Relaxed structures: InGa2PAs2

In InGa2PAs2, a fraction x of the In atoms was replaced by Al. Every composition used one cell of 12 atoms with 2 of these sites, and the atoms and the lattice relaxed.

InGa2PAs2 (I-4m2), relaxed in HSE06 (our DFT code):
{"group": "I-4m2", "cell": {"a": 4.054, "c": 17.359}, "sites": [["As", "4f", 0, 0.5, 0.0939], ["Ga", "4e", 0, 0, 0.3257], ["In", "2a", 0, 0, 0], ["P", "2d", 0, 0.5, 0.75]]}

InGa2PAs2 (started in I-4m2), relaxed in BEEF-vdW (VASP):
{"group": "F222", "cell": {"a": 5.817, "b": 5.819, "c": 17.65}, "sites": [["As", "8h", 0.25, 0.25, 0.5943], ["Ga", "8g", 0, 0, 0.3252], ["In", "4a", 0, 0, 0], ["P", "4c", 0.25, 0.25, 0.25]]}

InGa2PAs2 (I-4m2), relaxed in optB88-vdW (VASP):
{"group": "I-4m2", "cell": {"a": 4.091, "c": 17.548}, "sites": [["As", "4f", 0, 0.5, 0.0942], ["Ga", "4e", 0, 0, 0.3254], ["In", "2a", 0, 0, 0], ["P", "2d", 0, 0.5, 0.75]]}

InGa2PAs2 (I-4m2), relaxed in HSEsol (our DFT code):
{"group": "I-4m2", "cell": {"a": 4.016, "c": 17.2}, "sites": [["As", "4f", 0, 0.5, 0.0939], ["Ga", "4e", 0, 0, 0.3257], ["In", "2a", 0, 0, 0], ["P", "2d", 0, 0.5, 0.75]]}

InGa2PAs2 (I-4m2), relaxed in PBEsol+D3 (SIESTA):
{"group": "I-4m2", "cell": {"a": 4.041, "c": 17.298}, "sites": [["As", "4f", 0, 0.5, 0.0941], ["Ga", "4e", 0, 0, 0.3253], ["In", "2a", 0, 0, 0], ["P", "2d", 0, 0.5, 0.75]]}

AlInGa4P2As4 (C222), relaxed in PBEsol (our DFT code):
{"group": "C222", "cell": {"a": 5.648, "b": 17.02, "c": 5.647}, "sites": [["Al", "2a", 0, 0, 0], ["As", "8l", 0.2394, 0.0898, 0.7621], ["Ga", "4g", 0, 0.3265, 0], ["Ga", "4h", 0, 0.1718, 0.5], ["In", "2c", 0, 0.5, 0.5], ["P", "4k", 0.25, 0.25, 0.2541]]}

AlInGa4P2As4 (C222), relaxed in r2SCAN (our DFT code):
{"group": "C222", "cell": {"a": 5.661, "b": 17.049, "c": 5.661}, "sites": [["Al", "2a", 0, 0, 0], ["As", "8l", 0.239, 0.0896, 0.7623], ["Ga", "4g", 0, 0.3268, 0], ["Ga", "4h", 0, 0.1717, 0.5], ["In", "2c", 0, 0.5, 0.5], ["P", "4k", 0.25, 0.25, 0.2542]]}

AlInGa4P2As4 (C222), relaxed in BEEF-vdW (VASP):
{"group": "C222", "cell": {"a": 5.75, "b": 17.313, "c": 5.75}, "sites": [["Al", "2a", 0, 0, 0], ["As", "8l", 0.2383, 0.0894, 0.7629], ["Ga", "4g", 0, 0.3266, 0], ["Ga", "4h", 0, 0.1719, 0.5], ["In", "2c", 0, 0.5, 0.5], ["P", "4k", 0.25, 0.25, 0.2544]]}

AlInGa4P2As4 (C222), relaxed in optB88-vdW (VASP):
{"group": "C222", "cell": {"a": 5.722, "b": 17.225, "c": 5.722}, "sites": [["Al", "2a", 0, 0, 0], ["As", "8l", 0.2386, 0.0894, 0.7628], ["Ga", "4g", 0, 0.3266, 0], ["Ga", "4h", 0, 0.1717, 0.5], ["In", "2c", 0, 0.5, 0.5], ["P", "4k", 0.25, 0.25, 0.2545]]}

AlInGa4P2As4 (C222), relaxed in HSEsol (our DFT code):
{"group": "C222", "cell": {"a": 5.623, "b": 16.937, "c": 5.622}, "sites": [["Al", "2a", 0, 0, 0], ["As", "8l", 0.2396, 0.0896, 0.7617], ["Ga", "4g", 0, 0.3268, 0], ["Ga", "4h", 0, 0.1717, 0.5], ["In", "2c", 0, 0.5, 0.5], ["P", "4k", 0.25, 0.25, 0.254]]}

AlInGa4P2As4 (C222), relaxed in PBEsol+D3 (SIESTA):
{"group": "C222", "cell": {"a": 5.654, "b": 17.036, "c": 5.654}, "sites": [["Al", "2a", 0, 0, 0], ["As", "8l", 0.2395, 0.0897, 0.7623], ["Ga", "4g", 0, 0.3263, 0], ["Ga", "4h", 0, 0.1718, 0.5], ["In", "2c", 0, 0.5, 0.5], ["P", "4k", 0.25, 0.25, 0.2544]]}

AlGa2PAs2 (I-4m2), relaxed in HSE06 (our DFT code):
{"group": "I-4m2", "cell": {"a": 3.965, "c": 16.841}, "sites": [["Al", "2a", 0, 0, 0], ["As", "4f", 0, 0.5, 0.0851], ["Ga", "4e", 0, 0, 0.3294], ["P", "2d", 0, 0.5, 0.75]]}

AlGa2PAs2 (I-4m2), relaxed in optB88-vdW (VASP):
{"group": "I-4m2", "cell": {"a": 3.998, "c": 16.972}, "sites": [["Al", "2a", 0, 0, 0], ["As", "4f", 0, 0.5, 0.5849], ["Ga", "4e", 0, 0, 0.3293], ["P", "2c", 0, 0.5, 0.25]]}

AlGa2PAs2 (I-4m2), relaxed in HSEsol (our DFT code):
{"group": "I-4m2", "cell": {"a": 3.934, "c": 16.713}, "sites": [["Al", "2a", 0, 0, 0], ["As", "4f", 0, 0.5, 0.0854], ["Ga", "4e", 0, 0, 0.3293], ["P", "2d", 0, 0.5, 0.75]]}
